Relaxed structures: GaAlSb2

In GaAlSb2, every Sb atom was replaced by P, As or Bi. Each began in the structure of GaAlSb2, and the atoms and the lattice relaxed within its symmetry.

GaAlSb2 (P3m1), relaxed in SCAN (VASP):
{"group": "P3m1", "cell": {"a": 4.33, "c": 7.144}, "sites": [["Al", "1a", 0, 0, 0.5004], ["Ga", "1c", "2/3", "1/3", 0.9986], ["Sb", "1a", 0, 0, 0.1246], ["Sb", "1c", "2/3", "1/3", 0.6266]]}

GaAlSb2 (P3m1), relaxed in WC (SIESTA):
{"group": "P3m1", "cell": {"a": 4.352, "c": 7.164}, "sites": [["Al", "1a", 0, 0, 0.5004], ["Ga", "1c", "2/3", "1/3", 0.9991], ["Sb", "1a", 0, 0, 0.1248], ["Sb", "1c", "2/3", "1/3", 0.626]]}

GaAlP2 (P3m1), relaxed in SCAN (VASP):
{"group": "P3m1", "cell": {"a": 3.849, "c": 6.341}, "sites": [["Al", "1a", 0, 0, 0.5005], ["Ga", "1c", "2/3", "1/3", 0.9987], ["P", "1a", 0, 0, 0.126], ["P", "1c", "2/3", "1/3", 0.6251]]}

GaAlBi2 (P3m1), relaxed in r2SCAN (our DFT code):
{"group": "P3m1", "cell": {"a": 4.483, "c": 7.392}, "sites": [["Al", "1a", 0, 0, 0.5004], ["Bi", "1a", 0, 0, 0.1251], ["Bi", "1c", "2/3", "1/3", 0.6259], ["Ga", "1c", "2/3", "1/3", 0.9988]]}

GaAlBi2 (P3m1), relaxed in SCAN (VASP):
{"group": "P3m1", "cell": {"a": 4.482, "c": 7.378}, "sites": [["Al", "1a", 0, 0, 0.5004], ["Bi", "1a", 0, 0, 0.1241], ["Bi", "1c", "2/3", "1/3", 0.6266], ["Ga", "1c", "2/3", "1/3", 0.9991]]}

GaAlBi2 (P3m1), relaxed in WC (SIESTA):
{"group": "P3m1", "cell": {"a": 4.502, "c": 7.401}, "sites": [["Al", "1a", 0, 0, 0.5005], ["Bi", "1a", 0, 0, 0.1248], ["Bi", "1c", "2/3", "1/3", 0.6256], ["Ga", "1c", "2/3", "1/3", 0.9992]]}

GaAlBi2 (P3m1), held on the lattice of GaAlSb2, relaxed in r2SCAN (our DFT code):
{"group": "P3m1", "cell": {"a": 4.339, "c": 7.153}, "sites": [["Al", "1a", 0, 0, 0.5003], ["Bi", "1a", 0, 0, 0.1253], ["Bi", "1c", "2/3", "1/3", 0.626], ["Ga", "1c", "2/3", "1/3", 0.9986]]}

GaAlBi2 (P3m1), held on the lattice of GaAlSb2, relaxed in PBEsol (our DFT code):
{"group": "P3m1", "cell": {"a": 4.325, "c": 7.122}, "sites": [["Al", "1a", 0, 0, 0.5002], ["Bi", "1a", 0, 0, 0.1249], ["Bi", "1c", "2/3", "1/3", 0.6262], ["Ga", "1c", "2/3", "1/3", 0.9989]]}

GaAlBi2 (P3m1), held on the lattice of GaAlSb2, relaxed in SCAN (VASP):
{"group": "P3m1", "cell": {"a": 4.33, "c": 7.142}, "sites": [["Al", "1a", 0, 0, 0.5002], ["Bi", "1a", 0, 0, 0.1245], ["Bi", "1c", "2/3", "1/3", 0.627], ["Ga", "1c", "2/3", "1/3", 0.9985]]}
